Relaxed structures: CrRh6Ga

One point defect at a time was put into CrRh6Ga: Ga-on-Cr antisite; Ga-on-Rh antisite (next to 4 Ga and 8 Rh). The perfect cell has 32 atoms. Its lattice was held, and the atoms relaxed.

CrRh6Ga (P4/mmm), spin-polarized, relaxed in r2SCAN:
{"group": "P4/mmm", "cell": {"a": 3.786, "c": 7.591}, "sites": [["Cr", "1a", 0, 0, 0], ["Ga", "1b", 0, 0, 0.5], ["Rh", "1c", 0.5, 0.5, 0], ["Rh", "1d", 0.5, 0.5, 0.5], ["Rh", "4i", 0, 0.5, 0.2442]]}

CrRh6Ga (P4/mmm), spin-polarized, relaxed in PBEsol:
{"group": "P4/mmm", "cell": {"a": 3.756, "c": 7.536}, "sites": [["Cr", "1a", 0, 0, 0], ["Ga", "1b", 0, 0, 0.5], ["Rh", "1c", 0.5, 0.5, 0], ["Rh", "1d", 0.5, 0.5, 0.5], ["Rh", "4i", 0, 0.5, 0.2412]]}

A neutral Ga-on-Cr antisite in CrRh6Ga (P4/mmm), 32-atom cell, spin-polarized, relaxed in r2SCAN:
{"group": "I4/mmm", "cell": {"a": 7.572, "c": 15.183}, "sites": [["Cr", "2b", 0, 0, 0.5], ["Cr", "4c", 0, 0.5, 0], ["Ga", "2a", 0, 0, 0], ["Ga", "4d", 0, 0.5, 0.25], ["Ga", "4e", 0, 0, 0.2492], ["Rh", "8f", 0.25, 0.25, 0.25], ["Rh", "8h", 0.2482, 0.2482, 0.5], ["Rh", "16n", 0, 0.2485, 0.3773], ["Rh", "16n", 0, 0.2525, 0.1229]]}

A neutral Ga-on-Cr antisite in CrRh6Ga (P4/mmm), 32-atom cell, spin-polarized, relaxed in PBEsol:
{"group": "I4/mmm", "cell": {"a": 7.511, "c": 15.072}, "sites": [["Cr", "2b", 0, 0, 0.5], ["Cr", "4c", 0, 0.5, 0], ["Ga", "2a", 0, 0, 0], ["Ga", "4d", 0, 0.5, 0.25], ["Ga", "4e", 0, 0, 0.2483], ["Rh", "8f", 0.25, 0.25, 0.25], ["Rh", "8h", 0.2457, 0.2457, 0.5], ["Rh", "16n", 0, 0.2485, 0.3788], ["Rh", "16n", 0, 0.2538, 0.1217]]}

A neutral Ga-on-Rh antisite (next to 4 Ga and 8 Rh) in CrRh6Ga (P4/mmm), 32-atom cell, spin-polarized, relaxed in r2SCAN:
{"group": "I4/mmm", "cell": {"a": 7.572, "c": 15.183}, "sites": [["Cr", "8f", 0.25, 0.25, 0.25], ["Ga", "2b", 0, 0, 0.5], ["Ga", "8h", 0.2411, 0.2411, 0], ["Rh", "2a", 0, 0, 0], ["Rh", "4c", 0, 0.5, 0], ["Rh", "4d", 0, 0.5, 0.25], ["Rh", "4e", 0, 0, 0.2519], ["Rh", "16n", 0, 0.2488, 0.3745], ["Rh", "16n", 0, 0.2499, 0.1294]]}

A neutral Ga-on-Rh antisite (next to 4 Ga and 8 Rh) in CrRh6Ga (P4/mmm), 32-atom cell, spin-polarized, relaxed in PBEsol:
{"group": "I4/mmm", "cell": {"a": 7.511, "c": 15.072}, "sites": [["Cr", "8f", 0.25, 0.25, 0.25], ["Ga", "2b", 0, 0, 0.5], ["Ga", "8h", 0.2411, 0.2411, 0], ["Rh", "2a", 0, 0, 0], ["Rh", "4c", 0, 0.5, 0], ["Rh", "4d", 0, 0.5, 0.25], ["Rh", "4e", 0, 0, 0.2519], ["Rh", "16n", 0, 0.2495, 0.3725], ["Rh", "16n", 0, 0.2497, 0.1308]]}
